Sc4Cu5Ag (Amm2)

This crystal was built from Sc2Ag3 (I4/mmm) by replacing 83.3% of the Ag by Cu in an ordered pattern.

r2SCAN: meta-GGA DFT, gave the structure
HSE06: hybrid DFT, relaxed for itself
PBEsol: plane-wave DFT, relaxed for itself
MACE-MPA-0: machine-learned potential, relaxed for itself

Computing times, on virtual CPUs of a shared Intel Xeon server
Method | k-points | One run
r2SCAN | 7×7×7 | 3.7 min on 1 CPU
PBEsol | 7×7×7 | 2.4 min on 1 CPU
HSE06 | 7×7×7 | 2.2 min on 12 CPUs
MACE-MPA-0 | n/a | under 1 s on 1 CPU
One run is the wall time to compute the 10-atom cell from scratch, at fixed geometry with those k-points, plus any analysis of its bands, orbitals and charges, which differs between methods.

r2SCAN: This metal's shear constants change too much with the k-mesh or smearing to give. HSE06 tends to make a metal's bands too wide and its moments too large, so a GGA is often nearer to measurement. The density of states is a broadened average over interpolated bands, and can be 20% or more from the value at the Fermi level itself.

Method | Formation energy (eV/atom) | Volume per atom (Å³) | Bulk modulus (GPa) | Density of states within 0.4 eV of E_F (states/eV per atom)
r2SCAN | −0.237 | 16.33 | 102 | 0.59
HSE06 | −0.242 | 16.78 | n/a | 0.48
PBEsol | −0.235 | 15.94 | n/a | 0.65
MACE-MPA-0 | −0.238 | 16.69 | 88 | n/a

It has no band gap in r2SCAN. It has none in HSE06 either.

At 0 K, PBEsol finds a vibration that is very soft or unstable. Its r2SCAN energy of mixing from Sc2Ag3 and Sc2Cu3 in the I4/mmm structure is +19 meV/atom.

The crystal is orthorhombic (Amm2). Its primitive cell in fractional coordinates:
a, b, c = 4.657, 4.658, 7.881 Å; α, β, γ = 72.81°, 90°, 90°
Sc 0 0.6031 0.7938
Sc 0.5 0.105 0.7899
Sc 0.5 0.8962 0.2076
Sc 0 0.3914 0.2172
Cu 0 0.9995 0.0011
Cu 0.5 0.4979 0.0041
Cu 0 0.7938 0.4124
Cu 0.5 0.2946 0.4108
Cu 0 0.2091 0.5818
Ag 0.5 0.7094 0.5813